Computed properties of AgAuCu2In8 (I4/mmm)

AgAuCu2In8 was derived from AuCuIn4 (P4/mmm) by replacing 50% of the Au by Ag in an ordered pattern.

Structure relaxed by r2SCAN in our DFT code. Relaxed separately: the hybrid HSE06 (our DFT code), PBEsol (our DFT code) and the hybrid HSE12+SOC (our DFT code).

Computing times, on virtual CPUs of a shared AMD EPYC server
Method | k-points | One run
r2SCAN (our DFT code) | 5×5×5 | 79 s on 1 CPU
PBEsol (our DFT code) | 5×5×5 | 28 s on 1 CPU
SCAN (VASP) | 5×5×5 | not given
mBEEF (VASP) | 5×5×5 | not given
HSE06 (our DFT code) | 5×5×5 | 45 s on 8 CPUs
HSE12+SOC (our DFT code) | 5×5×5 | 5.6 min on 16 CPUs
One run is the wall time to compute the 12-atom cell from scratch, at fixed geometry with those k-points, plus any analysis of its bands, orbitals and charges, which differs between methods.

r2SCAN: This metal's shear constants change too much with the k-mesh or smearing to give. HSE06 tends to make a metal's bands too wide and its moments too large, so a GGA is often nearer to measurement. HSE12+SOC tends to make a metal's bands too wide and its moments too large, so a GGA is often nearer to measurement. HSE12 is a refit of the screened hybrid HSE06, with more exact exchange. The density of states is a broadened average over interpolated bands, and can be 20% or more from the value at the Fermi level itself.

data_AgAuCu2In8
_symmetry_space_group_name_H-M 'I4/mmm'
_symmetry_Int_Tables_number 139
_cell_length_a 6.385
_cell_length_b 6.385
_cell_length_c 13.113
_cell_angle_alpha 90
_cell_angle_beta 90
_cell_angle_gamma 90
loop_
_atom_site_label
_atom_site_fract_x
_atom_site_fract_y
_atom_site_fract_z
Cu1 0 0.5 0.25
In1 0.2503 0.2503 0.1325
Ag1 0 0 0.5
Au1 0 0 0

At 0 K, PBEsol finds no imaginary vibration at the zone centre.

Property | r2SCAN | HSE06 | PBEsol | HSE12+SOC
Formation energy (eV/atom) | −0.123 | −0.097 | −0.077 | n/a
Volume per atom (Å³) | 22.28 | 22.62 | 21.88 | 22.39
Bulk modulus (GPa) | 66 | 58 | 67 | n/a
Density of states within 0.4 eV of E_F (states/eV per atom) | 0.34 | 0.31 | 0.35 | 0.30

It has no band gap in r2SCAN. It has none in HSE06 or HSE12+SOC either.